Relaxed structures: FePt2Zn

In FePt2Zn, one Fe atom in 8 was replaced by Cr, Mn or Au. All runs used one cell of 32 atoms, in which the atoms and the lattice relaxed.

FePt2Zn (P4/mmm), spin-polarized, relaxed in r2SCAN:
{"group": "P4/mmm", "cell": {"a": 2.796, "c": 7.178}, "sites": [["Fe", "1a", 0, 0, 0], ["Pt", "2h", 0.5, 0.5, 0.2494], ["Zn", "1b", 0, 0, 0.5]]}

Cr substituting for Fe in FePt2Zn (P4/mmm), 1 in 8, spin-polarized, relaxed in r2SCAN:
{"group": "I4/mmm", "cell": {"a": 7.929, "c": 14.349}, "sites": [["Cr", "2a", 0, 0, 0], ["Fe", "2b", 0, 0, 0.5], ["Fe", "4c", 0, 0.5, 0], ["Fe", "8h", 0.2441, 0.2441, 0.5], ["Pt", "16n", 0, 0.2497, 0.374], ["Pt", "16n", 0, 0.2512, 0.1237], ["Zn", "4d", 0, 0.5, 0.25], ["Zn", "4e", 0, 0, 0.248], ["Zn", "8f", 0.25, 0.25, 0.25]]}

Cr substituting for Fe in FePt2Zn (P4/mmm), 1 in 8, spin-polarized, relaxed in PBEsol (doubtful):
{"group": "I4/mmm", "cell": {"a": 7.809, "c": 14.395}, "sites": [["Cr", "2a", 0, 0, 0], ["Fe", "2b", 0, 0, 0.5], ["Fe", "4c", 0, 0.5, 0], ["Fe", "8h", 0.2494, 0.2494, 0.5], ["Pt", "16n", 0, 0.2498, 0.1229], ["Pt", "16n", 0, 0.2501, 0.3768], ["Zn", "4d", 0, 0.5, 0.25], ["Zn", "4e", 0, 0, 0.2499], ["Zn", "8f", 0.25, 0.25, 0.25]]}

Mn substituting for Fe in FePt2Zn (P4/mmm), 1 in 8, spin-polarized, relaxed in r2SCAN:
{"group": "I4/mmm", "cell": {"a": 7.933, "c": 14.334}, "sites": [["Fe", "2b", 0, 0, 0.5], ["Fe", "4c", 0, 0.5, 0], ["Fe", "8h", 0.2444, 0.2444, 0.5], ["Mn", "2a", 0, 0, 0], ["Pt", "16n", 0, 0.2495, 0.3742], ["Pt", "16n", 0, 0.2515, 0.1243], ["Zn", "4d", 0, 0.5, 0.25], ["Zn", "4e", 0, 0, 0.2483], ["Zn", "8f", 0.25, 0.25, 0.25]]}

Mn substituting for Fe in FePt2Zn (P4/mmm), 1 in 8, spin-polarized, relaxed in PBEsol:
{"group": "I4/mmm", "cell": {"a": 7.846, "c": 14.303}, "sites": [["Fe", "2b", 0, 0, 0.5], ["Fe", "4c", 0, 0.5, 0], ["Fe", "8h", 0.2452, 0.2452, 0.5], ["Mn", "2a", 0, 0, 0], ["Pt", "16n", 0, 0.2497, 0.3758], ["Pt", "16n", 0, 0.2509, 0.123], ["Zn", "4d", 0, 0.5, 0.25], ["Zn", "4e", 0, 0, 0.2488], ["Zn", "8f", 0.25, 0.25, 0.25]]}

Au substituting for Fe in FePt2Zn (P4/mmm), 1 in 8, spin-polarized, relaxed in r2SCAN:
{"group": "I4/mmm", "cell": {"a": 7.94, "c": 14.434}, "sites": [["Au", "2a", 0, 0, 0], ["Fe", "2b", 0, 0, 0.5], ["Fe", "4c", 0, 0.5, 0], ["Fe", "8h", 0.2474, 0.2474, 0.5], ["Pt", "16n", 0, 0.2485, 0.3756], ["Pt", "16n", 0, 0.2544, 0.1283], ["Zn", "4d", 0, 0.5, 0.25], ["Zn", "4e", 0, 0, 0.2497], ["Zn", "8f", 0.25, 0.25, 0.25]]}

Au substituting for Fe in FePt2Zn (P4/mmm), 1 in 8, spin-polarized, relaxed in PBEsol:
{"group": "I4/mmm", "cell": {"a": 7.86, "c": 14.398}, "sites": [["Au", "2a", 0, 0, 0], ["Fe", "2b", 0, 0, 0.5], ["Fe", "4c", 0, 0.5, 0], ["Fe", "8h", 0.247, 0.247, 0.5], ["Pt", "16n", 0, 0.2488, 0.3772], ["Pt", "16n", 0, 0.2547, 0.1271], ["Zn", "4d", 0, 0.5, 0.25], ["Zn", "4e", 0, 0, 0.25], ["Zn", "8f", 0.25, 0.25, 0.25]]}
